Relaxed structures: HfTiO4

Films of HfTiO4 with (100) faces were cut to different thicknesses. Each has the bulk's composition, and bare surfaces. Indices refer to the conventional cell of the ordered crystal (C2/m). The in-plane lattice was held at the bulk's, and all atoms relaxed.

The (100) surface of HfTiO4 (C2/m), 6.0 Å film, relaxed in PBEsol:
12
Lattice="3.8634 0 0 0 6.7383 0 0 0 17.5468" pbc="T T F"
O 0 6.167 6.621
O 0 2.619 6.684
Ti 0 0.964 7.505
Hf 0 4.359 7.561
O 1.932 1.093 8.012
O 1.932 4.572 8.158
O 0 0.315 9.389
O 0 3.794 9.534
Hf 1.932 0.528 9.986
Ti 1.932 3.923 10.041
O 1.932 2.268 10.863
O 1.932 5.458 10.926

The (100) surface of HfTiO4 (C2/m), 12.1 Å film, relaxed in PBEsol:
24
Lattice="3.8634 0 0 0 6.7383 0 0 0 23.5921" pbc="T T F"
O 0 2.683 6.595
O 0 6.501 6.932
Hf 0 4.48 7.376
Ti 0 1.293 7.806
O 1.932 4.588 7.87
O 1.932 1.543 8.428
O 0 3.643 9.239
O 0 0.558 9.745
Ti 1.932 3.811 9.721
Hf 1.932 0.597 10.357
O 1.932 5.32 10.525
O 1.932 2.546 11.108
O 1.932 0.489 12.484
O 1.932 4.454 13.067
Hf 1.932 2.439 13.235
O 0 2.478 13.847
Ti 1.932 5.963 13.871
O 0 6.13 14.353
O 1.932 1.492 15.164
O 1.932 5.185 15.722
Ti 0 1.742 15.786
Hf 0 5.294 16.216
O 0 3.273 16.66
O 0 0.352 16.997

The (100) surface of HfTiO4 (C2/m), 18.1 Å film, relaxed in PBEsol:
36
Lattice="3.8634 0 0 0 6.7383 0 0 0 29.6374" pbc="T T F"
O 0 2.711 6.608
O 0 6.55 6.967
Hf 0 4.519 7.363
Ti 0 1.34 7.846
O 1.932 4.631 7.854
O 1.932 1.593 8.473
O 0 3.676 9.22
Ti 1.932 3.833 9.687
O 0 0.59 9.791
Hf 1.932 0.598 10.418
O 1.932 5.319 10.539
O 1.932 2.599 11.094
O 1.932 0.525 12.51
Hf 1.932 2.573 13.15
O 1.932 4.582 13.33
O 0 2.464 13.677
Ti 1.932 6.165 14.055
O 0 6.395 14.573
O 1.932 1.527 15.065
Ti 0 1.757 15.583
O 1.932 5.459 15.961
O 0 3.34 16.307
Hf 0 5.35 16.487
O 0 0.659 17.128
O 0 5.323 18.544
O 0 2.604 19.099
Hf 0 0.586 19.219
O 1.932 0.594 19.846
Ti 0 4.09 19.95
O 1.932 4.246 20.417
O 0 6.329 21.164
O 0 3.292 21.784
Ti 1.932 6.582 21.791
Hf 1.932 3.403 22.274
O 1.932 1.372 22.67
O 1.932 5.211 23.03
